BaTiO2S (Cm)

The starting structure is that of BaTiO3 (R3m), with 1/3 of the O replaced by S in one ordered arrangement.

Method
Structure relaxed by PBEsol in the program Quantum ESPRESSO. Also run on that structure: G0W0@PBE (VASP). Relaxed separately: the machine-learned potential MACE-MPA-0.

Computing times, on virtual CPUs of a shared server
Method | k-points | One run
PBEsol (Quantum ESPRESSO) | 6×6×5 | 3.7 min on 1 CPU
LAK (VASP) | 6×6×5 | not given
HSE06 (VASP) | 3×3×3 | not given
G0W0@PBE (VASP) | 3×3×2 | not given
MACE-MPA-0 | n/a | under 1 s on 1 CPU
One run is the wall time to compute the 5-atom cell from scratch, at fixed geometry with those k-points, plus any analysis of its bands, orbitals and charges, which differs between methods.

A machine-learned potential finds that this structure, once disturbed, distorts and gains at least 112 meV per atom. The G0W0@PBE k-mesh misses a band edge, which was reached by a step of 0.22 eV along the PBEsol bands. The formation energy's elemental references include the S8 molecule. In PBEsol, the conduction edge lies off the points of symmetry and was only roughly located, which at times puts the electron mass 10% or more off. In PBEsol, the valence edge lies off the points of symmetry and was only roughly located, which at times puts the hole mass 10% or more off.

Properties
Property | Method and value
Band gap (eV) | PBEsol gives 2.13, G0W0@PBE gives 4.03
Formation energy (eV/atom) | PBEsol gives −2.581, MACE-MPA-0 gives −2.611
Volume per atom (Å³) | PBEsol gives 17.43, MACE-MPA-0 gives 18.45
Harmonic-mean electron mass (m_e) | PBEsol gives 0.730
Harmonic-mean hole mass (m_e) | PBEsol gives 1.66

In PBEsol the gap is indirect; the valence edge is mainly S p and O p; the conduction edge is mainly Ti d.

Stability
At 0 K, MACE-MPA-0 finds it unstable against strain.

Structure
data_BaTiO2S
_symmetry_space_group_name_H-M 'Cm'
_symmetry_Int_Tables_number 8
_cell_length_a 6.034
_cell_length_b 5.95
_cell_length_c 4.856
_cell_angle_alpha 90
_cell_angle_beta 91.13
_cell_angle_gamma 90
loop_
_atom_site_label
_atom_site_fract_x
_atom_site_fract_y
_atom_site_fract_z
O1 0.2713 0.2305 0.5398
S1 0.5228 0 0.0299
Ti1 0.4547 0 0.5103
Ba1 0.0088 0 0.9091